Relaxed structures: Co3NiSi8

Biaxial strain was applied to Co3NiSi8 in the (001) plane. Positive strain is tensile. The atoms and the rest of the lattice relaxed, so that the only stress is the imposed one.

Co3NiSi8 (I4/mmm), relaxed in PBEsol (GPAW):
{"group": "I4/mmm", "cell": {"a": 5.338, "c": 10.658}, "sites": [["Co", "2a", 0, 0, 0], ["Co", "4d", 0, 0.5, 0.25], ["Ni", "2b", 0, 0, 0.5], ["Si", "16m", 0.248, 0.248, 0.126]]}

Co3NiSi8 (I4/mmm), relaxed in revTPSS (VASP):
{"group": "I4/mmm", "cell": {"a": 5.318, "c": 10.606}, "sites": [["Co", "2a", 0, 0, 0], ["Co", "4d", 0, 0.5, 0.25], ["Ni", "2b", 0, 0, 0.5], ["Si", "16m", 0.2481, 0.2481, 0.126]]}

Co3NiSi8 (I4/mmm), +0.75% biaxial strain in the (001) plane, relaxed in PBEsol (GPAW):
{"group": "I4/mmm", "cell": {"a": 5.378, "c": 10.563}, "sites": [["Co", "2a", 0, 0, 0], ["Co", "4d", 0, 0.5, 0.25], ["Ni", "2b", 0, 0, 0.5], ["Si", "16m", 0.2479, 0.2479, 0.126]]}

Co3NiSi8 (I4/mmm), +0.75% biaxial strain in the (001) plane, relaxed in PBE (CP2K):
{"group": "I4/mmm", "cell": {"a": 5.412, "c": 10.634}, "sites": [["Co", "2a", 0, 0, 0], ["Co", "4d", 0, 0.5, 0.25], ["Ni", "2b", 0, 0, 0.5], ["Si", "16m", 0.2476, 0.2476, 0.1261]]}

Co3NiSi8 (I4/mmm), +1.5% biaxial strain in the (001) plane, relaxed in PBEsol (GPAW):
{"group": "I4/mmm", "cell": {"a": 5.418, "c": 10.476}, "sites": [["Co", "2a", 0, 0, 0], ["Co", "4d", 0, 0.5, 0.25], ["Ni", "2b", 0, 0, 0.5], ["Si", "16m", 0.2477, 0.2477, 0.1259]]}

Co3NiSi8 (I4/mmm), +1.5% biaxial strain in the (001) plane, relaxed in PBE (CP2K):
{"group": "I4/mmm", "cell": {"a": 5.453, "c": 10.545}, "sites": [["Co", "2a", 0, 0, 0], ["Co", "4d", 0, 0.5, 0.25], ["Ni", "2b", 0, 0, 0.5], ["Si", "16m", 0.2474, 0.2474, 0.126]]}

Co3NiSi8 (I4/mmm), +2.25% biaxial strain in the (001) plane, relaxed in PBEsol (GPAW):
{"group": "I4/mmm", "cell": {"a": 5.458, "c": 10.396}, "sites": [["Co", "2a", 0, 0, 0], ["Co", "4d", 0, 0.5, 0.25], ["Ni", "2b", 0, 0, 0.5], ["Si", "16m", 0.2475, 0.2475, 0.1259]]}

Co3NiSi8 (I4/mmm), +2.25% biaxial strain in the (001) plane, relaxed in revTPSS (VASP):
{"group": "I4/mmm", "cell": {"a": 5.437, "c": 10.343}, "sites": [["Co", "2a", 0, 0, 0], ["Co", "4d", 0, 0.5, 0.25], ["Ni", "2b", 0, 0, 0.5], ["Si", "16m", 0.2476, 0.2476, 0.1259]]}

Co3NiSi8 (I4/mmm), +2.25% biaxial strain in the (001) plane, relaxed in PBE (CP2K):
{"group": "I4/mmm", "cell": {"a": 5.493, "c": 10.462}, "sites": [["Co", "2a", 0, 0, 0], ["Co", "4d", 0, 0.5, 0.25], ["Ni", "2b", 0, 0, 0.5], ["Si", "16m", 0.2472, 0.2472, 0.126]]}

Co3NiSi8 (I4/mmm), +2.25% biaxial strain in the (001) plane, other dimensions held, relaxed in PBEsol (GPAW):
{"group": "I4/mmm", "cell": {"a": 5.458, "c": 10.658}, "sites": [["Co", "2a", 0, 0, 0], ["Co", "4d", 0, 0.5, 0.25], ["Ni", "2b", 0, 0, 0.5], ["Si", "16m", 0.2476, 0.2476, 0.126]]}

Co3NiSi8 (I4/mmm), +2.25% biaxial strain in the (001) plane, other dimensions held, relaxed in PBE (CP2K):
{"group": "I4/mmm", "cell": {"a": 5.493, "c": 10.73}, "sites": [["Co", "2a", 0, 0, 0], ["Co", "4d", 0, 0.5, 0.25], ["Ni", "2b", 0, 0, 0.5], ["Si", "16m", 0.2473, 0.2473, 0.1261]]}
